ZrAlC2 (P4/mmm)

ZrAlC2 was modelled from HfTiC2 (P4/mmm; itself made from HfTiN2 by substitution) by replacing Ti by Al, then replacing Hf by Zr.

The geometry is from PBEsol (Quantum ESPRESSO, 80 Ry cutoff) under symmetry constraints. Values from the machine-learned potential PET-OMat-S, TPSS (VASP) and PBE (GPAW) follow a separate relaxation.

Computing times, on virtual CPUs of a shared server
Method | k-points | One run
PBEsol (Quantum ESPRESSO) | 13×13×9 | 2 min on 1 CPU
PBE (GPAW) | 13×13×9 | not given
TPSS (VASP) | 13×13×9 | not given
PET-OMat-S | n/a | under 1 s on 1 CPU
One run is the wall time to compute the 4-atom cell from scratch, at fixed geometry with those k-points, plus any analysis of its bands, orbitals and charges, which differs between methods.

The density of states is a broadened average over interpolated bands, and can be 20% or more from the value at the Fermi level itself. PBEsol: This metal's phonons change too much with the k-mesh or smearing to give. The formation energy's elemental references include diamond-cubic C. The Fermi velocity is from interpolated bands, which at times puts it 10 to 20% too low.

The crystal is tetragonal (P4/mmm). Its primitive cell in extended XYZ format, in Å:
4
Lattice="3.223 0 0 0 3.223 0 0 0 4.4276" pbc="T T T"
C 0 0 2.214
C 1.612 1.612 0
Al 1.612 1.612 2.214
Zr 0 0 0

Property | Method and value
Formation energy (eV/atom) | PBEsol gives −0.017, PET-OMat-S gives −0.038, TPSS gives −0.129, PBE gives −0.025
Volume per atom (Å³) | PBEsol gives 11.50, PET-OMat-S gives 11.74, TPSS gives 11.77, PBE gives 11.75
Bulk modulus (GPa) | PET-OMat-S gives 182
Density of states at E_F (states/eV per atom) | PBEsol gives 0.60, TPSS gives 0.61, PBE gives 0.62
Shear modulus (GPa) | PET-OMat-S gives 108
Debye temperature from elasticity (K) | PET-OMat-S gives 675
Highest phonon at Γ (cm⁻¹) | PET-OMat-S gives 659
Mean Fermi velocity (10⁵ m/s) | PBEsol gives 4.4, TPSS gives 4.4, PBE gives 4.4

It has no band gap in PBEsol, and the states at the Fermi level are mainly C p.

At 0 K, PBEsol finds no imaginary vibration at the zone centre.